Relaxed structures: HfVW

In HfVW, every V atom was replaced by Cr, Mn or Ta. Each began in the structure of HfVW, and the atoms and the lattice relaxed within its symmetry.

HfTaW (Imma), held on the lattice of HfVW, relaxed in PBE (VASP):
{"group": "Imma", "cell": {"a": 5.276, "b": 5.298, "c": 7.429}, "sites": [["Hf", "4e", 0, 0.25, 0.6261], ["Ta", "4c", 0.25, 0.25, 0.25], ["W", "4a", 0, 0, 0]]}
